Relaxed structures: SrMg8Ir4

One point defect at a time was put into SrMg8Ir4: Mg-on-Ir antisite; Mg interstitial. The perfect cell has 52 atoms. Its lattice was held, and the atoms relaxed.

A neutral Mg-on-Ir antisite in SrMg8Ir4 (I4/mmm), 52-atom cell, relaxed in r2SCAN:
{"group": "C2/m", "cell": {"a": 17.332, "b": 13.022, "c": 11.438, "beta": 131.29}, "sites": [["Ir", "2b", 0, 0.5, 0], ["Ir", "2c", 0, 0, 0.5], ["Ir", "2d", 0, 0.5, 0.5], ["Ir", "4e", 0.25, 0.25, 0], ["Ir", "4f", 0.25, 0.25, 0.5], ["Ir", "4i", 0.0005, 0.5, 0.2522], ["Ir", "4i", 0.0013, 0, 0.2398], ["Ir", "8j", 0.2491, 0.249, 0.2501], ["Mg", "2a", 0, 0, 0], ["Mg", "8j", 0.0835, 0.3343, 0.9599], ["Mg", "8j", 0.0844, 0.3327, 0.4596], ["Mg", "8j", 0.0849, 0.164, 0.7073], ["Mg", "8j", 0.0884, 0.1731, 0.2242], ["Mg", "8j", 0.1349, 0.385, 0.7597], ["Mg", "8j", 0.1363, 0.1123, 0.5123], ["Mg", "8j", 0.1363, 0.3878, 0.2611], ["Mg", "8j", 0.1411, 0.1183, 0.0073], ["Sr", "4i", 0.2458, 0.5, 0.6203], ["Sr", "4i", 0.2465, 0.5, 0.1216]]}

A neutral Mg-on-Ir antisite in SrMg8Ir4 (I4/mmm), 52-atom cell, relaxed in PBEsol:
{"group": "C2/m", "cell": {"a": 17.259, "b": 13.023, "c": 11.326, "beta": 131.01}, "sites": [["Ir", "2b", 0, 0.5, 0], ["Ir", "2c", 0, 0, 0.5], ["Ir", "2d", 0, 0.5, 0.5], ["Ir", "4e", 0.25, 0.25, 0], ["Ir", "4f", 0.25, 0.25, 0.5], ["Ir", "4i", 0.0002, 0.5, 0.251], ["Ir", "4i", 0.0011, 0, 0.2416], ["Ir", "8j", 0.2492, 0.2489, 0.2501], ["Mg", "2a", 0, 0, 0], ["Mg", "8j", 0.0837, 0.3339, 0.96], ["Mg", "8j", 0.0842, 0.3331, 0.4593], ["Mg", "8j", 0.0851, 0.1639, 0.7076], ["Mg", "8j", 0.0882, 0.1726, 0.2236], ["Mg", "8j", 0.1353, 0.3856, 0.7603], ["Mg", "8j", 0.1368, 0.3879, 0.2616], ["Mg", "8j", 0.1368, 0.112, 0.513], ["Mg", "8j", 0.1413, 0.1171, 0.0077], ["Sr", "4i", 0.2456, 0.5, 0.6198], ["Sr", "4i", 0.2463, 0.5, 0.1215]]}

A neutral Mg interstitial in SrMg8Ir4 (I4/mmm), 52-atom cell, relaxed in r2SCAN (doubtful: the result may have an error that comes from the set-up or the analysis):
53
Lattice="-9.2078 0 -5.7188 0 -9.2078 -5.7188 0 -9.2078 5.7188" pbc="T T T"
Mg -9.201 -11.351 -8.509
Mg -7.135 -9.271 -8.386
Ir -6.868 -6.89 -7.152
Ir -6.922 -11.559 -7.037
Mg -4.54 -11.826 -5.804
Mg -4.581 -6.677 -5.803
Mg -8.993 -15.443 -5.67
Mg -6.641 -13.922 -5.676
Mg -3.063 -9.344 -5.663
Sr -0.053 -9.289 -5.663
Sr -9.068 -9.212 -5.663
Mg -6.058 -9.158 -5.663
Mg -9.113 -6.191 -5.661
Mg -6.661 -4.611 -5.68
Ir -6.97 -11.513 -4.445
Ir -2.151 -6.989 -4.444
Ir -6.922 -2.309 -4.262
Ir -2.295 -11.613 -4.209
Ir -6.826 -6.89 -4.209
Ir -6.822 -16.05 -4.026
Mg -4.719 -11.061 -3.184
Mg -4.403 -7.443 -3.182
Mg -7.038 -9.276 -2.85
Mg -2.083 -9.227 -2.85
Mg -4.467 -16.962 -2.807
Sr -4.522 -13.953 -2.808
Mg -1.501 -13.907 -2.809
Mg -7.576 -13.683 -2.801
Mg -9.097 -11.332 -2.795
Mg -9.128 -7.151 -2.79
Mg -0.023 -7.17 -2.795
Mg -1.545 -4.819 -2.8
Mg -7.62 -4.595 -2.809
Sr -4.599 -4.551 -2.808
Mg -4.654 -1.541 -2.808
Ir -2.41 -11.508 -1.498
Ir -6.712 -6.994 -1.497
Mg -4.56 -9.253 -1.376
Ir -2.252 -2.405 -1.433
Ir -2.199 -16.151 -1.318
Ir -6.817 -11.402 -1.254
Ir -2.304 -7.101 -1.254
Mg -2.48 -13.788 0.043
Mg -0.129 -12.266 0.049
Mg -2.46 -4.684 0.039
Mg -4.536 -11.729 0.099
Mg -4.585 -6.774 0.099
Mg -0.008 -3.103 0.058
Mg -2.751 -9.409 0.432
Mg -6.369 -9.093 0.432
Ir -2.199 -6.986 1.458
Ir -2.299 -11.661 1.693
Mg -1.986 -9.231 3.052

A neutral Mg interstitial in SrMg8Ir4 (I4/mmm), 52-atom cell, relaxed in PBEsol (doubtful: the result may have an error that comes from the set-up or the analysis):
53
Lattice="-9.2087 0 -5.6631 0 -9.2087 -5.6631 0 -9.2087 5.6631" pbc="T T T"
Mg -7.139 -9.257 -8.316
Ir -6.867 -6.896 -7.057
Ir -6.916 -11.559 -6.994
Mg -4.556 -11.83 -5.734
Mg -4.566 -6.674 -5.735
Mg -8.992 -15.456 -5.617
Mg -6.64 -13.912 -5.621
Mg -3.083 -9.329 -5.607
Sr -0.104 -9.302 -5.602
Sr -9.018 -9.203 -5.602
Mg -6.039 -9.175 -5.606
Mg -9.13 -6.188 -5.603
Mg -6.65 -4.602 -5.623
Mg -9.2 -3.108 -5.603
Ir -6.98 -11.503 -4.398
Ir -2.141 -7.002 -4.4
Ir -2.295 -11.607 -4.19
Ir -6.827 -6.897 -4.19
Ir -6.916 -2.31 -4.197
Ir -6.811 -16.042 -3.989
Mg -4.724 -11.116 -3.108
Mg -4.397 -7.385 -3.11
Mg -4.484 -16.982 -2.782
Sr -4.512 -14.003 -2.786
Mg -1.497 -13.892 -2.785
Mg -7.566 -13.684 -2.771
Mg -9.11 -11.331 -2.766
Mg -0.002 -11.342 -2.764
Mg -7.045 -9.271 -2.818
Mg -2.078 -9.234 -2.818
Mg -9.119 -7.163 -2.764
Mg -0.012 -7.174 -2.767
Mg -1.556 -4.821 -2.772
Mg -7.625 -4.613 -2.785
Sr -4.611 -4.499 -2.786
Mg -4.638 -1.521 -2.781
Ir -2.412 -11.524 -1.484
Ir -6.709 -6.981 -1.484
Mg -4.561 -9.249 -1.363
Ir -2.255 -2.399 -1.393
Ir -2.205 -16.154 -1.332
Ir -6.832 -11.401 -1.241
Ir -2.29 -7.104 -1.241
Mg -2.482 -13.801 0.042
Mg -0.13 -12.258 0.047
Mg -2.471 -4.694 0.039
Mg -4.542 -11.735 0.093
Mg -4.58 -6.768 0.093
Mg -2.696 -9.416 0.384
Mg -6.426 -9.089 0.385
Ir -2.206 -6.986 1.465
Ir -2.311 -11.672 1.674
Mg -1.983 -9.247 3.01
